Crystal record: Sc2In2P3F3 (C2)

The starting structure is that of In2O3 (R-3c), with O replaced by equal parts of P and F and half of the In replaced by Sc in one ordered arrangement.

Structure relaxed by HSE06 in the program VASP. Relaxed separately: r2SCAN (VASP) and the machine-learned potential PET-MAD-S 1.6.

Computing times, on virtual CPUs of a shared AMD EPYC server
Method | k-points | One run
HSE06 (VASP) | 3×3×3 | not given
r2SCAN (VASP) | 5×5×5 | not given
rSCAN (GPAW) | 5×5×5 | 13 min on 8 CPUs
sX-LDA (VASP) | 3×3×3 | not given
G0W0@PBE (VASP) | 2×2×2 | not given
evGW0@r2SCAN (VASP) | 2×2×2 | not given
PET-MAD-S 1.6 | n/a | under 1 s on 1 CPU
One run is the wall time to compute the 10-atom cell from scratch, at fixed geometry with those k-points, plus any analysis of its bands, orbitals and charges, which differs between methods. Semilocal runs correct the energies, forces and stresses of HSE06 (VASP) for a coarse k-mesh, and a single run's time leaves them out.

The formation energy's elemental references include orthorhombic P. The HSE06 k-mesh is coarse, which can put its gap about 0.05 eV off.

The crystal is monoclinic (C2). Its primitive cell in JSON:
{"lattice_angstrom": [[2.9601, 2.3943, -5.9289], [-2.9601, 2.3943, -5.9289], [0.0, 3.4402, 5.955]], "species": ["F", "F", "F", "P", "P", "P", "Sc", "Sc", "In", "In"], "fractional": [[0.0236, 0.9764, 0.0], [0.7228, 0.7578, 0.5615], [0.2422, 0.2772, 0.4385], [0.3164, 0.446, 0.0323], [0.554, 0.6836, 0.9677], [0.0604, 0.9396, 0.5], [0.1173, 0.65, 0.6824], [0.35, 0.8827, 0.3176], [0.9584, 0.3451, 0.859], [0.6549, 0.0416, 0.141]]}

Method | Band gap (eV) | Formation energy (eV/atom) | Volume per atom (Å³) | Bulk modulus (GPa)
HSE06 | 1.21 | −1.833 | 20.52 | n/a
r2SCAN | 0.73 | −1.893 | 20.35 | n/a
PET-MAD-S 1.6 | n/a | −1.900 | 20.43 | 52

In HSE06 the gap is indirect. The self-consistent evGW0@r2SCAN in the program VASP gives a band gap of 1.48 eV. PBEsol in the program GPAW disagrees on the band gap, giving 0.35 eV.

At 0 K, PET-MAD-S 1.6 finds no imaginary vibration in a supercell of 80 atoms.